Relaxed structures: TlInSe2

In TlInSe2, every In atom was replaced by Ga or Bi. Each began in the structure of TlInSe2, and the atoms and the lattice relaxed within its symmetry.

TlInSe2 (I4/mcm), relaxed in r2SCAN (VASP):
{"group": "I4/mcm", "cell": {"a": 8.178, "c": 6.905}, "sites": [["In", "4b", 0, 0.5, 0.25], ["Se", "8h", 0.1709, 0.3291, 0], ["Tl", "4a", 0, 0, 0.25]]}

TlGaSe2 (I4/mcm), relaxed in r2SCAN (VASP):
{"group": "I4/mcm", "cell": {"a": 8.131, "c": 6.456}, "sites": [["Ga", "4b", 0, 0.5, 0.25], ["Se", "8h", 0.1591, 0.3409, 0.5], ["Tl", "4a", 0, 0, 0.25]]}

TlBiSe2 (I4/mcm), unstable to distortion according to a learned potential, relaxed in r2SCAN (VASP):
{"group": "I4/mcm", "cell": {"a": 8.112, "c": 7.457}, "sites": [["Bi", "4b", 0, 0.5, 0.25], ["Se", "8h", 0.1883, 0.3117, 0], ["Tl", "4a", 0, 0, 0.25]]}

TlBiSe2 (I4/mcm), unstable to distortion according to a learned potential, relaxed in PBEsol (VASP):
{"group": "I4/mcm", "cell": {"a": 7.874, "c": 7.35}, "sites": [["Bi", "4b", 0, 0.5, 0.25], ["Se", "8h", 0.195, 0.305, 0], ["Tl", "4a", 0, 0, 0.25]]}

TlGaSe2 (I4/mcm), held on the lattice of TlInSe2, relaxed in r2SCAN (VASP):
{"group": "I4/mcm", "cell": {"a": 8.178, "c": 6.905}, "sites": [["Ga", "4b", 0, 0.5, 0.25], ["Se", "8h", 0.1544, 0.3456, 0], ["Tl", "4a", 0, 0, 0.25]]}

TlGaSe2 (I4/mcm), held on the lattice of TlInSe2, relaxed in PBEsol (VASP):
{"group": "I4/mcm", "cell": {"a": 7.987, "c": 6.814}, "sites": [["Ga", "4b", 0, 0.5, 0.25], ["Se", "8h", 0.1593, 0.3407, 0], ["Tl", "4a", 0, 0, 0.25]]}
